Relaxed structures: Cd2Zn4S3Te3

In Cd2Zn4S3Te3, one Te atom in 9 (site 2 of 3) was replaced by P or I. All runs used one cell of 36 atoms, in which the atoms and the lattice relaxed.

P substituting for Te (site 2 of 3) in Cd2Zn4S3Te3 (Cm), 1 in 9, relaxed in r2SCAN:
36
Lattice="-6.1061 -6.8984 -0.0149 -6.1061 6.8984 0.0149 0 -5.0823 -10.7679" pbc="T T T"
Zn -8.127 -0.154 -9.781
Zn -4.085 -0.154 -9.781
Zn -6.106 -6.756 -9.706
Te -10.148 -4.463 -9.243
P -6.106 -4.49 -9.178
Te -2.065 -4.463 -9.243
Zn -7.937 -3.748 -8.006
Zn -4.275 -3.748 -8.006
Zn -6.106 -10.533 -7.913
S -6.106 -8.18 -7.682
S -8.127 -1.339 -7.682
S -4.085 -1.339 -7.682
Zn -8.15 -7.521 -6.581
Zn -4.062 -7.521 -6.581
Zn -6.106 -0.617 -6.578
S -8.143 -5.222 -6.147
S -4.069 -5.222 -6.147
S -6.106 1.692 -6.126
Cd -10.167 -4.565 -4.821
Cd -6.106 -4.589 -4.821
Cd -2.045 -4.565 -4.821
Te -10.168 -1.861 -4.108
Te -6.106 -1.873 -4.11
Te -2.044 -1.861 -4.108
Zn -8.143 -1.409 -2.449
Zn -4.069 -1.409 -2.449
Zn -6.106 5.402 -2.436
Te -6.106 -5.777 -2.319
Te -8.087 1.188 -2.284
Te -4.125 1.188 -2.284
Cd -8.138 -4.729 -0.748
Cd -4.074 -4.729 -0.748
Cd -6.106 1.955 -0.433
S -8.13 -2.28 -0.256
S -4.082 -2.28 -0.256
S -6.106 4.503 -0.261

P substituting for Te (site 2 of 3) in Cd2Zn4S3Te3 (Cm), 1 in 9, relaxed in PBE:
36
Lattice="-6.166 -6.961 -0.0122 -6.166 6.961 0.0122 0 -5.124 -10.8767" pbc="T T T"
Zn -8.206 -0.154 -9.88
Zn -4.126 -0.154 -9.88
Zn -6.166 -6.812 -9.803
Te -10.249 -4.5 -9.34
P -6.166 -4.522 -9.279
Te -2.083 -4.5 -9.34
Zn -8.016 -3.782 -8.095
Zn -4.316 -3.782 -8.095
Zn -6.166 -10.621 -7.995
S -6.166 -8.246 -7.753
S -8.206 -1.345 -7.759
S -4.126 -1.345 -7.759
Zn -8.23 -7.58 -6.637
Zn -4.102 -7.58 -6.637
Zn -6.166 -0.614 -6.643
S -8.223 -5.256 -6.203
S -4.109 -5.256 -6.203
S -6.166 1.722 -6.186
Cd -10.267 -4.6 -4.868
Cd -6.166 -4.622 -4.865
Cd -2.065 -4.6 -4.868
Te -10.269 -1.876 -4.145
Te -6.166 -1.886 -4.149
Te -2.063 -1.876 -4.145
Zn -8.223 -1.425 -2.469
Zn -4.109 -1.425 -2.469
Zn -6.166 5.451 -2.457
Te -6.166 -5.828 -2.344
Te -8.166 1.196 -2.315
Te -4.166 1.196 -2.315
Cd -8.22 -4.782 -0.759
Cd -4.112 -4.782 -0.759
Cd -6.166 1.966 -0.447
S -8.212 -2.313 -0.261
S -4.12 -2.313 -0.261
S -6.166 4.535 -0.266

I substituting for Te (site 2 of 3) in Cd2Zn4S3Te3 (Cm), 1 in 9, relaxed in r2SCAN:
36
Lattice="-6.3283 -6.9474 -0.0247 -6.3283 6.9474 0.0247 0 -5.1332 -10.6934" pbc="T T T"
Zn -6.328 -7.396 -9.816
Zn -8.443 -0.19 -9.719
Zn -4.214 -0.19 -9.719
Te -10.55 -4.51 -9.159
I -6.328 -4.478 -9.172
Te -2.106 -4.51 -9.159
Zn -6.328 -10.652 -7.853
Zn -8.573 -3.629 -7.745
Zn -4.083 -3.629 -7.745
S -6.328 -8.264 -7.6
S -8.429 -1.298 -7.566
S -4.227 -1.298 -7.566
Zn -8.436 -7.581 -6.513
Zn -4.221 -7.581 -6.513
Zn -6.328 -0.618 -6.466
S -8.418 -5.238 -6.071
S -4.238 -5.238 -6.071
S -6.328 1.706 -6.021
Cd -10.54 -4.607 -4.787
Cd -6.328 -4.595 -4.774
Cd -2.117 -4.607 -4.787
Te -10.551 -1.89 -4.052
Te -6.328 -1.888 -4.051
Te -2.105 -1.89 -4.052
Zn -8.435 -1.481 -2.484
Zn -4.221 -1.481 -2.484
Zn -6.328 5.504 -2.443
Te -6.328 -5.788 -2.288
Te -8.463 1.136 -2.265
Te -4.194 1.136 -2.265
Cd -6.328 2.253 -0.973
Cd -8.432 -4.798 -0.803
Cd -4.224 -4.798 -0.803
S -8.44 -2.336 -0.256
S -4.217 -2.336 -0.256
S -6.328 4.621 -0.214

I substituting for Te (site 2 of 3) in Cd2Zn4S3Te3 (Cm), 1 in 9, relaxed in PBE:
36
Lattice="-6.384 -7.016 -0.0283 -6.384 7.016 0.0283 0 -5.189 -10.8236" pbc="T T T"
Zn -6.384 -7.47 -9.929
Zn -8.52 -0.202 -9.828
Zn -4.248 -0.202 -9.828
Te -10.643 -4.564 -9.278
Te -2.125 -4.564 -9.278
I -6.384 -4.533 -9.289
Zn -6.384 -10.765 -7.961
Zn -8.65 -3.671 -7.844
Zn -4.118 -3.671 -7.844
S -6.384 -8.352 -7.697
S -8.506 -1.316 -7.656
S -4.262 -1.316 -7.656
Zn -8.51 -7.65 -6.588
Zn -4.258 -7.65 -6.588
Zn -6.384 -0.619 -6.537
S -8.495 -5.278 -6.138
S -4.273 -5.278 -6.138
S -6.384 1.733 -6.089
Cd -10.636 -4.641 -4.838
Cd -6.384 -4.633 -4.83
Cd -2.132 -4.641 -4.838
Te -10.644 -1.903 -4.097
Te -6.384 -1.904 -4.099
Te -2.124 -1.903 -4.097
Zn -8.507 -1.498 -2.513
Zn -4.261 -1.498 -2.513
Zn -6.384 5.556 -2.467
Te -6.384 -5.846 -2.325
Te -8.537 1.147 -2.297
Te -4.231 1.147 -2.297
Cd -6.384 2.265 -0.988
Cd -8.506 -4.86 -0.822
Cd -4.262 -4.86 -0.822
S -8.509 -2.377 -0.267
S -4.259 -2.377 -0.267
S -6.384 4.652 -0.22
